Relaxed structures: In2O3

Biaxial strain was applied to In2O3 in the (111) plane. Positive strain is tensile. The atoms and the rest of the lattice relaxed, so that the only stress is the imposed one.

In2O3 (Ia-3), relaxed in r2SCAN (VASP):
{"group": "Ia-3", "cell": {"a": 10.179}, "sites": [["In", "8a", 0, 0, 0], ["In", "24d", 0, 0.25, 0.2838], ["O", "48e", 0.0954, 0.1402, 0.6321]]}

In2O3 (Ia-3), -1.5% biaxial strain in the (111) plane, relaxed in r2SCAN (VASP):
{"group": "R-3", "cell": {"a": 14.179, "c": 8.947}, "sites": [["In", "3b", 0, 0, 0.5], ["In", "9d", 0, 0.5, 0.5], ["In", "18f", 0.0104, 0.7721, 0.5251], ["In", "18f", 0.0728, 0.1781, 0.145], ["O", "18f", 0.0004, 0.2731, 0.2366], ["O", "18f", 0.0098, 0.4824, 0.2572], ["O", "18f", 0.0642, 0.1637, 0.8926], ["O", "18f", 0.072, 0.9174, 0.3809]]}

In2O3 (Ia-3), -1.5% biaxial strain in the (111) plane, relaxed in PBEsol (GPAW):
{"group": "R-3", "cell": {"a": 14.14, "c": 8.927}, "sites": [["In", "3b", 0, 0, 0.5], ["In", "9d", 0, 0.5, 0.5], ["In", "18f", 0.0105, 0.7723, 0.5253], ["In", "18f", 0.0728, 0.1782, 0.145], ["O", "18f", 0.0004, 0.2729, 0.2366], ["O", "18f", 0.0098, 0.4825, 0.2573], ["O", "18f", 0.0642, 0.1638, 0.8928], ["O", "18f", 0.0721, 0.9174, 0.381]]}

In2O3 (Ia-3), -0.75% biaxial strain in the (111) plane, relaxed in r2SCAN (VASP):
{"group": "R-3", "cell": {"a": 14.287, "c": 8.88}, "sites": [["In", "3b", 0, 0, 0.5], ["In", "9d", 0, 0.5, 0.5], ["In", "18f", 0.0109, 0.7723, 0.5238], ["In", "18f", 0.0724, 0.178, 0.1445], ["O", "18f", 0.0001, 0.2727, 0.2361], ["O", "18f", 0.0097, 0.4824, 0.2561], ["O", "18f", 0.0639, 0.1639, 0.8921], ["O", "18f", 0.0726, 0.9181, 0.3815]]}

In2O3 (Ia-3), -0.75% biaxial strain in the (111) plane, relaxed in PBEsol (GPAW):
{"group": "R-3", "cell": {"a": 14.248, "c": 8.857}, "sites": [["In", "3b", 0, 0, 0.5], ["In", "9d", 0, 0.5, 0.5], ["In", "18f", 0.0109, 0.7725, 0.524], ["In", "18f", 0.0724, 0.1781, 0.1444], ["O", "18f", 0.0001, 0.2726, 0.2361], ["O", "18f", 0.0097, 0.4825, 0.2561], ["O", "18f", 0.064, 0.1639, 0.8923], ["O", "18f", 0.0727, 0.9182, 0.3816]]}

In2O3 (Ia-3), +0.75% biaxial strain in the (111) plane, relaxed in r2SCAN (VASP):
{"group": "R-3", "cell": {"a": 14.503, "c": 8.75}, "sites": [["In", "3b", 0, 0, 0.5], ["In", "9d", 0, 0.5, 0.5], ["In", "18f", 0.0116, 0.7727, 0.5213], ["In", "18f", 0.0718, 0.1779, 0.1438], ["O", "18f", 0.0002, 0.728, 0.7648], ["O", "18f", 0.0095, 0.4824, 0.2538], ["O", "18f", 0.0635, 0.1643, 0.891], ["O", "18f", 0.0736, 0.9194, 0.3827]]}

In2O3 (Ia-3), +0.75% biaxial strain in the (111) plane, relaxed in PBEsol (GPAW):
{"group": "R-3", "cell": {"a": 14.463, "c": 8.726}, "sites": [["In", "3b", 0, 0, 0.5], ["In", "9d", 0, 0.5, 0.5], ["In", "18f", 0.0117, 0.7729, 0.5215], ["In", "18f", 0.0717, 0.178, 0.1436], ["O", "18f", 0.0003, 0.7281, 0.7649], ["O", "18f", 0.0095, 0.4826, 0.2537], ["O", "18f", 0.0635, 0.1643, 0.8911], ["O", "18f", 0.0737, 0.9195, 0.3829]]}

In2O3 (Ia-3), +1.5% biaxial strain in the (111) plane, relaxed in r2SCAN (VASP):
{"group": "R-3", "cell": {"a": 14.611, "c": 8.688}, "sites": [["In", "3b", 0, 0, 0.5], ["In", "9d", 0, 0.5, 0.5], ["In", "18f", 0.012, 0.7728, 0.5201], ["In", "18f", 0.0715, 0.178, 0.1435], ["O", "18f", 0.0004, 0.7282, 0.7652], ["O", "18f", 0.0095, 0.4824, 0.2526], ["O", "18f", 0.0633, 0.1645, 0.8905], ["O", "18f", 0.074, 0.9199, 0.3833]]}

In2O3 (Ia-3), +1.5% biaxial strain in the (111) plane, relaxed in PBEsol (GPAW):
{"group": "R-3", "cell": {"a": 14.571, "c": 8.662}, "sites": [["In", "3b", 0, 0, 0.5], ["In", "9d", 0, 0.5, 0.5], ["In", "18f", 0.012, 0.773, 0.5203], ["In", "18f", 0.0714, 0.178, 0.1433], ["O", "18f", 0.0004, 0.7284, 0.7653], ["O", "18f", 0.0095, 0.4826, 0.2526], ["O", "18f", 0.0634, 0.1645, 0.8906], ["O", "18f", 0.0741, 0.92, 0.3836]]}

In2O3 (Ia-3), +1.5% biaxial strain in the (111) plane, other dimensions held, relaxed in r2SCAN (VASP):
{"group": "R-3", "cell": {"a": 14.611, "c": 8.815}, "sites": [["In", "3b", 0, 0, 0.5], ["In", "9d", 0, 0.5, 0.5], ["In", "18f", 0.0116, 0.7728, 0.5215], ["In", "18f", 0.0718, 0.178, 0.1437], ["O", "18f", 0, 0.7282, 0.7655], ["O", "18f", 0.0102, 0.4831, 0.254], ["O", "18f", 0.0634, 0.1646, 0.892], ["O", "18f", 0.0741, 0.92, 0.3827]]}

In2O3 (Ia-3), +1.5% biaxial strain in the (111) plane, other dimensions held, relaxed in PBEsol (GPAW):
{"group": "R-3", "cell": {"a": 14.571, "c": 8.791}, "sites": [["In", "3b", 0, 0, 0.5], ["In", "9d", 0, 0.5, 0.5], ["In", "18f", 0.0117, 0.773, 0.5217], ["In", "18f", 0.0717, 0.1781, 0.1435], ["O", "18f", 0, 0.7283, 0.7656], ["O", "18f", 0.0102, 0.4833, 0.2539], ["O", "18f", 0.0635, 0.1646, 0.8921], ["O", "18f", 0.0742, 0.92, 0.3829]]}
